Ba2Mn2CoF10 (C2/m)

The starting structure is that of Ba2Mg2MnF10 (C2/m), with Mn replaced by Co, and Mg replaced by Mn.

Method
VASP relaxed the atoms and the lattice in PBE+U, with PBE PAW potentials (F, Mn_pv, Co, Ba_sv_GW), a 520 eV cutoff, Gaussian smearing of 0.05 eV, U = 3.9 eV on Mn d, U = 3.32 eV on Co d and 4×4×3 k-points along the computed cell's own vectors. r2SCAN was run once at that geometry, with no U, from the same starting spins. The spins are collinear and spin–orbit coupling is left out, so no moment has an orbital part. An atom's moment is the part within a sphere round it, so the atoms' moments needn't add up to the cell's. In a test, such moments on V to Ni lay typically 0.2 to 0.4 μB from measured ordered moments. In a test, a search of spin orders like the one below ended with antiparallel spins for three in four known antiferromagnets, and with parallel ones for seven in eight ferromagnets.

Computing times, on virtual CPUs of a shared Intel Xeon server
Method | k-points | Work | Runs | Total CPU time
PBE+U (VASP) | 4×4×3 | 1 cell of 30 atoms, relaxed | 6 | 38 h
r2SCAN (VASP) | 4×4×3 | 1 cell of 30 atoms, fixed geometry | 1 | 35 h
A total includes any relaxation, mostly from another method's geometry, and further runs for band edges, spin states, other properties or references, whose cells and meshes can differ.

The PBE+U formation energy is against the pure elements, each relaxed by the same method but with no U on Mn or Co. It includes the fitted corrections of Wang et al. (2021) that the Materials Project uses: −0.462 eV for each F, −1.668 eV for each Mn and −1.638 eV for each Co. In a test on known compounds, such values lay typically 0.05 eV per atom from measured enthalpies, and over 0.18 in one case of ten. It doesn't show whether the crystal is stable against other compounds.

Structure
The crystal is monoclinic (C2/m). Its 30-atom cell in POSCAR format:
Ba2Mn2CoF10
1.0
9.6166 -3.1578 0.0884
9.6166 3.1578 0.0884
-2.9217 0 7.3236
F Mn Co Ba
20 4 2 4
Direct
0.3874 0.8432 0.0369
0.6126 0.1568 0.9631
0.1568 0.6126 0.9631
0.8432 0.3874 0.0369
0.5102 0.5102 0.1953
0.4898 0.4898 0.8047
0.0207 0.0207 0.1875
0.9793 0.9793 0.8125
0.5 0 0
0 0.5 0
0.1361 0.1361 0.7397
0.8639 0.8639 0.2603
0.2207 0.7793 0.5
0.7793 0.2207 0.5
0.3871 0.9096 0.471
0.6129 0.0904 0.529
0.0904 0.6129 0.529
0.9096 0.3871 0.471
0.2437 0.2437 0.3023
0.7563 0.7563 0.6977
0.2594 0.7406 0
0.7406 0.2594 0
0.1778 0.1778 0.0265
0.8222 0.8222 0.9735
0.076 0.076 0.4616
0.924 0.924 0.5384
0.2795 0.2795 0.6773
0.7205 0.7205 0.3227
0.3874 0.3874 0.2928
0.6126 0.6126 0.7072

Spin moments in μB, in the same order of atoms:
PBE+U: 0.04 −0.04 0.00 0.00 0.00 0.00 −0.02 0.02 0.00 0.00 0.00 0.00 0.00 0.00 −0.03 0.03 0.03 −0.03 0.02 −0.02 4.67 −4.67 4.66 −4.66 −2.79 2.79 0.00 0.00 0.00 0.00
r2SCAN: 0.06 −0.06 0.00 0.00 0.00 0.00 −0.03 0.03 0.00 0.00 0.00 0.00 0.00 0.00 −0.04 0.04 0.04 −0.04 0.04 −0.04 4.61 −4.61 4.59 −4.59 −2.75 2.75 0.00 0.00 0.00 0.00

Results
Property | Method and value
Net spin moment of the 30-atom cell | PBE+U gives 0.00 μB, r2SCAN gives 0.00 μB
Formation energy | PBE+U gives −3.329 eV/atom
Volume | PBE+U gives 14.88 Å³ per atom

In PBE+U the state given has antiparallel spins that cancel, and a gap at the computed k-points. Its spins started with sizes of 5 μB on Mn and 4 μB on Co. The crystal was first relaxed from a start with parallel spins, and two other patterns of signs were then tried at that geometry. The lower lay 13 meV per atom of Co or Mn below the first state, so it was relaxed in its turn and is the one given. The first had parallel spins, with a net moment of 26.00 μB for this cell. An order that wasn't tried may lie lower. The relaxation kept the symmetry of the atoms and their starting spins. Any distortions of under 0.02 Å were then averaged out.